Relaxed structures: TaMnPd6

Hydrostatic pressure was applied to TaMnPd6. The atoms and the lattice relaxed at each pressure.

TaMnPd6 (P4/mmm), spin-polarized, relaxed in PBEsol (VASP):
{"group": "P4/mmm", "cell": {"a": 3.888, "c": 7.765}, "sites": [["Mn", "1b", 0, 0, 0.5], ["Pd", "1c", 0.5, 0.5, 0], ["Pd", "1d", 0.5, 0.5, 0.5], ["Pd", "4i", 0, 0.5, 0.2465], ["Ta", "1a", 0, 0, 0]]}

TaMnPd6 (P4/mmm), spin-polarized, relaxed in LDA (GPAW):
{"group": "P4/mmm", "cell": {"a": 3.852, "c": 7.689}, "sites": [["Mn", "1b", 0, 0, 0.5], ["Pd", "1c", 0.5, 0.5, 0], ["Pd", "1d", 0.5, 0.5, 0.5], ["Pd", "4i", 0, 0.5, 0.2476], ["Ta", "1a", 0, 0, 0]]}

TaMnPd6 (P4/mmm), spin-polarized, relaxed in r2SCAN (our DFT code):
{"group": "P4/mmm", "cell": {"a": 3.921, "c": 7.838}, "sites": [["Mn", "1b", 0, 0, 0.5], ["Pd", "1c", 0.5, 0.5, 0], ["Pd", "1d", 0.5, 0.5, 0.5], ["Pd", "4i", 0, 0.5, 0.2444], ["Ta", "1a", 0, 0, 0]]}

TaMnPd6 (P4/mmm), at 5 GPa, spin-polarized, relaxed in PBEsol (VASP):
{"group": "P4/mmm", "cell": {"a": 3.859, "c": 7.701}, "sites": [["Mn", "1b", 0, 0, 0.5], ["Pd", "1c", 0.5, 0.5, 0], ["Pd", "1d", 0.5, 0.5, 0.5], ["Pd", "4i", 0, 0.5, 0.2476], ["Ta", "1a", 0, 0, 0]]}

TaMnPd6 (P4/mmm), at 5 GPa, spin-polarized, relaxed in r2SCAN (our DFT code):
{"group": "P4/mmm", "cell": {"a": 3.889, "c": 7.767}, "sites": [["Mn", "1b", 0, 0, 0.5], ["Pd", "1c", 0.5, 0.5, 0], ["Pd", "1d", 0.5, 0.5, 0.5], ["Pd", "4i", 0, 0.5, 0.2456], ["Ta", "1a", 0, 0, 0]]}

TaMnPd6 (P4/mmm), at 10 GPa, spin-polarized, relaxed in PBEsol (VASP):
{"group": "P4/mmm", "cell": {"a": 3.833, "c": 7.646}, "sites": [["Mn", "1b", 0, 0, 0.5], ["Pd", "1c", 0.5, 0.5, 0], ["Pd", "1d", 0.5, 0.5, 0.5], ["Pd", "4i", 0, 0.5, 0.2484], ["Ta", "1a", 0, 0, 0]]}

TaMnPd6 (P4/mmm), at 10 GPa, spin-polarized, relaxed in r2SCAN (our DFT code):
{"group": "P4/mmm", "cell": {"a": 3.862, "c": 7.706}, "sites": [["Mn", "1b", 0, 0, 0.5], ["Pd", "1c", 0.5, 0.5, 0], ["Pd", "1d", 0.5, 0.5, 0.5], ["Pd", "4i", 0, 0.5, 0.2466], ["Ta", "1a", 0, 0, 0]]}

TaMnPd6 (P4/mmm), at 15 GPa, spin-polarized, relaxed in PBEsol (VASP):
{"group": "P4/mmm", "cell": {"a": 3.81, "c": 7.595}, "sites": [["Mn", "1b", 0, 0, 0.5], ["Pd", "1c", 0.5, 0.5, 0], ["Pd", "1d", 0.5, 0.5, 0.5], ["Pd", "4i", 0, 0.5, 0.2491], ["Ta", "1a", 0, 0, 0]]}

TaMnPd6 (P4/mmm), at 15 GPa, spin-polarized, relaxed in LDA (GPAW):
{"group": "P4/mmm", "cell": {"a": 3.781, "c": 7.535}, "sites": [["Mn", "1b", 0, 0, 0.5], ["Pd", "1c", 0.5, 0.5, 0], ["Pd", "1d", 0.5, 0.5, 0.5], ["Pd", "4i", 0, 0.5, 0.2498], ["Ta", "1a", 0, 0, 0]]}

TaMnPd6 (P4/mmm), at 15 GPa, spin-polarized, relaxed in r2SCAN (our DFT code):
{"group": "P4/mmm", "cell": {"a": 3.837, "c": 7.652}, "sites": [["Mn", "1b", 0, 0, 0.5], ["Pd", "1c", 0.5, 0.5, 0], ["Pd", "1d", 0.5, 0.5, 0.5], ["Pd", "4i", 0, 0.5, 0.2475], ["Ta", "1a", 0, 0, 0]]}
